Relaxed structures: Be3ZnS2Te2

In Be3ZnS2Te2, every Zn atom was replaced by Mg, Cd or Hg. Each began in the structure of Be3ZnS2Te2, and the atoms and the lattice relaxed within its symmetry.

Be3CdS2Te2 (R3m), held on the lattice of Be3ZnS2Te2, relaxed in PBE:
{"group": "R3m", "cell": {"a": 3.842, "c": 37.512}, "sites": [["Be", "3a", 0, 0, 0.2521], ["Be", "3a", 0, 0, 0.5], ["Be", "3a", 0, 0, 0.7478], ["Cd", "3a", 0, 0, 0.9987], ["S", "3a", 0, 0, 0.6936], ["S", "3a", 0, 0, 0.9324], ["Te", "3a", 0, 0, 0.1885], ["Te", "3a", 0, 0, 0.4368]]}
